Relaxed structures: WPtS2Se2

Hydrostatic pressure was applied to WPtS2Se2. The atoms and the lattice relaxed at each pressure.

WPtS2Se2 (C2/m), unstable to distortion according to a learned potential, relaxed in r2SCAN+rVV10:
{"group": "C2/m", "cell": {"a": 12.561, "b": 3.484, "c": 6.315, "beta": 116.48}, "sites": [["Pt", "2a", 0, 0, 0], ["S", "4i", 0.11, 0.5, 0.2748], ["Se", "4i", 0.1327, 0, 0.7911], ["W", "2d", 0, 0.5, 0.5]]}

WPtS2Se2 (C2/m), at 1 GPa, relaxed in r2SCAN+rVV10:
{"group": "C2/m", "cell": {"a": 12.341, "b": 3.47, "c": 6.314, "beta": 117.03}, "sites": [["Pt", "2a", 0, 0, 0], ["S", "4i", 0.1127, 0.5, 0.2779], ["Se", "4i", 0.1354, 0, 0.7936], ["W", "2d", 0, 0.5, 0.5]]}

WPtS2Se2 (C2/m), at 1 GPa, relaxed in rVV10:
{"group": "C2/m", "cell": {"a": 12.36, "b": 3.532, "c": 6.437, "beta": 117.21}, "sites": [["Pt", "2a", 0, 0, 0], ["S", "4i", 0.1137, 0.5, 0.2792], ["Se", "4i", 0.1383, 0, 0.7924], ["W", "2d", 0, 0.5, 0.5]]}

WPtS2Se2 (C2/m), at 2 GPa, relaxed in r2SCAN+rVV10:
{"group": "C2/m", "cell": {"a": 12.173, "b": 3.457, "c": 6.31, "beta": 117.41}, "sites": [["Pt", "2a", 0, 0, 0], ["S", "4i", 0.1147, 0.5, 0.28], ["Se", "4i", 0.1374, 0, 0.7953], ["W", "2d", 0, 0.5, 0.5]]}

WPtS2Se2 (C2/m), at 2 GPa, relaxed in rVV10:
{"group": "C2/m", "cell": {"a": 12.22, "b": 3.517, "c": 6.429, "beta": 117.53}, "sites": [["Pt", "2a", 0, 0, 0], ["S", "4i", 0.1156, 0.5, 0.2812], ["Se", "4i", 0.14, 0, 0.794], ["W", "2d", 0, 0.5, 0.5]]}

WPtS2Se2 (C2/m), at 3 GPa, relaxed in r2SCAN+rVV10:
{"group": "C2/m", "cell": {"a": 12.034, "b": 3.445, "c": 6.306, "beta": 117.7}, "sites": [["Pt", "2a", 0, 0, 0], ["S", "4i", 0.1165, 0.5, 0.2818], ["Se", "4i", 0.1392, 0, 0.7966], ["W", "2d", 0, 0.5, 0.5]]}

WPtS2Se2 (C2/m), at 3 GPa, relaxed in rVV10:
{"group": "C2/m", "cell": {"a": 12.107, "b": 3.504, "c": 6.422, "beta": 117.8}, "sites": [["Pt", "2a", 0, 0, 0], ["S", "4i", 0.1171, 0.5, 0.2829], ["Se", "4i", 0.1414, 0, 0.7954], ["W", "2d", 0, 0.5, 0.5]]}
